Relaxed structures: Na3V6N11

Hydrostatic pressure was applied to Na3V6N11. The atoms and the lattice relaxed at each pressure.

Na3V6N11 (P4bm), at 4 GPa, relaxed in PBEsol:
{"group": "P4bm", "cell": {"a": 10.309, "c": 4.831}, "sites": [["N", "2b", 0, 0.5, 0.1201], ["N", "4c", 0.1295, 0.6295, 0.6712], ["N", "8d", 0.0698, 0.7727, 0.1681], ["N", "8d", 0.0906, 0.1777, 0.6325], ["Na", "2a", 0, 0, 0.9957], ["Na", "4c", 0.1777, 0.3223, 0.0352], ["V", "4c", 0.1176, 0.6176, 0.05], ["V", "8d", 0.0692, 0.7855, 0.5344]]}

Na3V6N11 (P4bm), at 4 GPa, relaxed in r2SCAN:
{"group": "P4bm", "cell": {"a": 10.279, "c": 4.944}, "sites": [["N", "2b", 0, 0.5, 0.1165], ["N", "4c", 0.1324, 0.6324, 0.6783], ["N", "8d", 0.0709, 0.7721, 0.1738], ["N", "8d", 0.0893, 0.1781, 0.6327], ["Na", "2a", 0, 0, 0.9902], ["Na", "4c", 0.1777, 0.3223, 0.0256], ["V", "4c", 0.1181, 0.6181, 0.0494], ["V", "8d", 0.0703, 0.7861, 0.5323]]}

Na3V6N11 (P4bm), at 12 GPa, relaxed in PBEsol:
{"group": "P4bm", "cell": {"a": 10.721, "c": 3.87}, "sites": [["N", "2b", 0, 0.5, 0.0986], ["N", "4c", 0.1188, 0.6188, 0.5986], ["N", "8d", 0.0664, 0.7763, 0.0985], ["N", "8d", 0.0936, 0.177, 0.5985], ["Na", "2a", 0, 0, 0.0981], ["Na", "4c", 0.1768, 0.3232, 0.0977], ["V", "4c", 0.1139, 0.6139, 0.0985], ["V", "8d", 0.0677, 0.7861, 0.5986]]}
